Relaxed structures: BaPdGa

In BaPdGa, every Pd atom was replaced by Cu or Zn. Each began in the structure of BaPdGa, and the atoms and the lattice relaxed within its symmetry.

BaPdGa (P-6m2), relaxed in PBEsol (our DFT code):
{"group": "P-6m2", "cell": {"a": 4.384, "c": 4.684}, "sites": [["Ba", "1c", "1/3", "2/3", 0], ["Ga", "1f", "2/3", "1/3", 0.5], ["Pd", "1b", 0, 0, 0.5]]}

BaPdGa (P-6m2), relaxed in WC (GPAW):
{"group": "P-6m2", "cell": {"a": 4.387, "c": 4.734}, "sites": [["Ba", "1c", "1/3", "2/3", 0], ["Ga", "1b", 0, 0, 0.5], ["Pd", "1f", "2/3", "1/3", 0.5]]}

BaPdGa (P-6m2), relaxed in vdW-DF3-opt1 (Quantum ESPRESSO):
{"group": "P-6m2", "cell": {"a": 4.414, "c": 4.645}, "sites": [["Ba", "1c", "1/3", "2/3", 0], ["Ga", "1b", 0, 0, 0.5], ["Pd", "1f", "2/3", "1/3", 0.5]]}

BaPdGa (P-6m2), relaxed in rSCAN (GPAW):
{"group": "P-6m2", "cell": {"a": 4.394, "c": 4.919}, "sites": [["Ba", "1e", "2/3", "1/3", 0], ["Ga", "1d", "1/3", "2/3", 0.5], ["Pd", "1b", 0, 0, 0.5]]}

BaPdGa (P-6m2), relaxed in HSE06 (our DFT code):
{"group": "P-6m2", "cell": {"a": 4.446, "c": 4.843}, "sites": [["Ba", "1e", "2/3", "1/3", 0], ["Ga", "1d", "1/3", "2/3", 0.5], ["Pd", "1b", 0, 0, 0.5]]}

BaPdGa (P-6m2), relaxed in HISS (our DFT code):
{"group": "P-6m2", "cell": {"a": 4.443, "c": 4.849}, "sites": [["Ba", "1e", "2/3", "1/3", 0], ["Ga", "1d", "1/3", "2/3", 0.5], ["Pd", "1b", 0, 0, 0.5]]}

BaCuGa (P-6m2), relaxed in r2SCAN (our DFT code):
{"group": "P-6m2", "cell": {"a": 4.381, "c": 4.826}, "sites": [["Ba", "1c", "1/3", "2/3", 0], ["Cu", "1b", 0, 0, 0.5], ["Ga", "1f", "2/3", "1/3", 0.5]]}

BaCuGa (P-6m2), relaxed in PBEsol (our DFT code):
{"group": "P-6m2", "cell": {"a": 4.364, "c": 4.627}, "sites": [["Ba", "1c", "1/3", "2/3", 0], ["Cu", "1f", "2/3", "1/3", 0.5], ["Ga", "1b", 0, 0, 0.5]]}

BaCuGa (P-6m2), relaxed in vdW-DF3-opt1 (Quantum ESPRESSO):
{"group": "P-6m2", "cell": {"a": 4.385, "c": 4.583}, "sites": [["Ba", "1c", "1/3", "2/3", 0], ["Cu", "1f", "2/3", "1/3", 0.5], ["Ga", "1b", 0, 0, 0.5]]}

BaCuGa (P-6m2), relaxed in rSCAN (GPAW):
{"group": "P-6m2", "cell": {"a": 4.347, "c": 4.95}, "sites": [["Ba", "1e", "2/3", "1/3", 0], ["Cu", "1b", 0, 0, 0.5], ["Ga", "1d", "1/3", "2/3", 0.5]]}

BaCuGa (P-6m2), relaxed in HSE06 (our DFT code):
{"group": "P-6m2", "cell": {"a": 4.52, "c": 4.648}, "sites": [["Ba", "1e", "2/3", "1/3", 0], ["Cu", "1b", 0, 0, 0.5], ["Ga", "1d", "1/3", "2/3", 0.5]]}

BaCuGa (P-6m2), relaxed in HISS (our DFT code):
{"group": "P-6m2", "cell": {"a": 4.525, "c": 4.634}, "sites": [["Ba", "1e", "2/3", "1/3", 0], ["Cu", "1b", 0, 0, 0.5], ["Ga", "1d", "1/3", "2/3", 0.5]]}

BaZnGa (P-6m2), relaxed in PBEsol (our DFT code):
{"group": "P-6m2", "cell": {"a": 4.357, "c": 5.006}, "sites": [["Ba", "1e", "2/3", "1/3", 0], ["Ga", "1d", "1/3", "2/3", 0.5], ["Zn", "1b", 0, 0, 0.5]]}

BaZnGa (P-6m2), relaxed in WC (GPAW):
{"group": "P-6m2", "cell": {"a": 4.378, "c": 5.008}, "sites": [["Ba", "1e", "2/3", "1/3", 0], ["Ga", "1d", "1/3", "2/3", 0.5], ["Zn", "1b", 0, 0, 0.5]]}

BaZnGa (P-6m2), relaxed in vdW-DF3-opt1 (Quantum ESPRESSO):
{"group": "P-6m2", "cell": {"a": 4.363, "c": 4.986}, "sites": [["Ba", "1c", "1/3", "2/3", 0], ["Ga", "1f", "2/3", "1/3", 0.5], ["Zn", "1b", 0, 0, 0.5]]}

BaZnGa (P-6m2), relaxed in rSCAN (GPAW):
{"group": "P-6m2", "cell": {"a": 4.401, "c": 5.149}, "sites": [["Ba", "1c", "1/3", "2/3", 0], ["Ga", "1b", 0, 0, 0.5], ["Zn", "1f", "2/3", "1/3", 0.5]]}

BaZnGa (P-6m2), relaxed in HSE06 (our DFT code):
{"group": "P-6m2", "cell": {"a": 4.454, "c": 5.199}, "sites": [["Ba", "1e", "2/3", "1/3", 0], ["Ga", "1d", "1/3", "2/3", 0.5], ["Zn", "1b", 0, 0, 0.5]]}

BaZnGa (P-6m2), relaxed in HISS (our DFT code):
{"group": "P-6m2", "cell": {"a": 4.437, "c": 5.204}, "sites": [["Ba", "1c", "1/3", "2/3", 0], ["Ga", "1f", "2/3", "1/3", 0.5], ["Zn", "1b", 0, 0, 0.5]]}

BaCuGa (P-6m2), held on the lattice of BaPdGa, relaxed in r2SCAN (our DFT code):
{"group": "P-6m2", "cell": {"a": 4.401, "c": 4.876}, "sites": [["Ba", "1c", "1/3", "2/3", 0], ["Cu", "1b", 0, 0, 0.5], ["Ga", "1f", "2/3", "1/3", 0.5]]}

BaCuGa (P-6m2), held on the lattice of BaPdGa, relaxed in PBEsol (our DFT code):
{"group": "P-6m2", "cell": {"a": 4.384, "c": 4.684}, "sites": [["Ba", "1c", "1/3", "2/3", 0], ["Cu", "1f", "2/3", "1/3", 0.5], ["Ga", "1b", 0, 0, 0.5]]}

BaCuGa (P-6m2), held on the lattice of BaPdGa, relaxed in vdW-DF3-opt1 (Quantum ESPRESSO):
{"group": "P-6m2", "cell": {"a": 4.414, "c": 4.645}, "sites": [["Ba", "1e", "2/3", "1/3", 0], ["Cu", "1b", 0, 0, 0.5], ["Ga", "1d", "1/3", "2/3", 0.5]]}

BaCuGa (P-6m2), held on the lattice of BaPdGa, relaxed in rSCAN (GPAW):
{"group": "P-6m2", "cell": {"a": 4.394, "c": 4.919}, "sites": [["Ba", "1c", "1/3", "2/3", 0], ["Cu", "1f", "2/3", "1/3", 0.5], ["Ga", "1b", 0, 0, 0.5]]}

BaCuGa (P-6m2), held on the lattice of BaPdGa, relaxed in HSE06 (our DFT code):
{"group": "P-6m2", "cell": {"a": 4.445, "c": 4.844}, "sites": [["Ba", "1c", "1/3", "2/3", 0], ["Cu", "1b", 0, 0, 0.5], ["Ga", "1f", "2/3", "1/3", 0.5]]}

BaCuGa (P-6m2), held on the lattice of BaPdGa, relaxed in HISS (our DFT code):
{"group": "P-6m2", "cell": {"a": 4.443, "c": 4.849}, "sites": [["Ba", "1c", "1/3", "2/3", 0], ["Cu", "1b", 0, 0, 0.5], ["Ga", "1f", "2/3", "1/3", 0.5]]}
